Relaxed structures: SbTe2I

Films of SbTe2I with (001) faces were cut to different thicknesses. Each has the bulk's composition, and bare surfaces. The in-plane lattice was held at the bulk's, and all atoms relaxed.

The (001) surface of SbTe2I (Pmma), 5.7 Å film, relaxed in PBEsol (VASP):
8
Lattice="11.5612 0 0 0 4.2578 0 0 0 16.9137" pbc="T T F"
Te 1.503 2.129 6.72
Te 4.277 2.129 6.72
I 8.671 0 7.078
Sb 0 0 8.457
Sb 5.781 0 8.457
I 2.89 0 9.836
Te 7.284 2.129 10.193
Te 10.058 2.129 10.193

The (001) surface of SbTe2I (Pmma), 11.3 Å film, relaxed in PBEsol (VASP):
16
Lattice="11.5612 0 0 0 4.2578 0 0 0 22.5778" pbc="T T F"
Te 1.523 2.129 6.544
Te 4.257 2.129 6.544
I 8.671 0 7.661
Sb 0.257 0 8.405
Sb 5.524 0 8.405
I 2.89 0 9.874
Te 6.709 2.129 10.28
Te 10.633 2.129 10.28
Te 0.929 2.129 12.298
Te 4.852 2.129 12.298
I 8.671 0 12.704
Sb 6.038 0 14.172
Sb 11.304 0 14.172
I 2.89 0 14.917
Te 7.304 2.129 16.034
Te 10.038 2.129 16.034

The (001) surface of SbTe2I (Pmma), 17.0 Å film, relaxed in PBEsol (VASP):
24
Lattice="11.5612 0 0 0 4.2578 0 0 0 28.242" pbc="T T F"
Te 1.522 2.129 6.51
Te 4.259 2.129 6.51
I 8.671 0 7.662
Sb 0.245 0 8.369
Sb 5.535 0 8.369
I 2.89 0 9.79
Te 6.679 2.129 10.286
Te 10.663 2.129 10.286
Te 1.075 2.129 12.191
Te 4.706 2.129 12.191
I 8.671 0 13.159
Sb 0 0 14.121
Sb 5.781 0 14.121
I 2.89 0 15.083
Te 6.856 2.129 16.051
Te 10.486 2.129 16.051
Te 0.899 2.129 17.956
Te 4.882 2.129 17.956
I 8.671 0 18.452
Sb 6.026 0 19.873
Sb 11.316 0 19.873
I 2.89 0 20.58
Te 7.302 2.129 21.732
Te 10.04 2.129 21.732
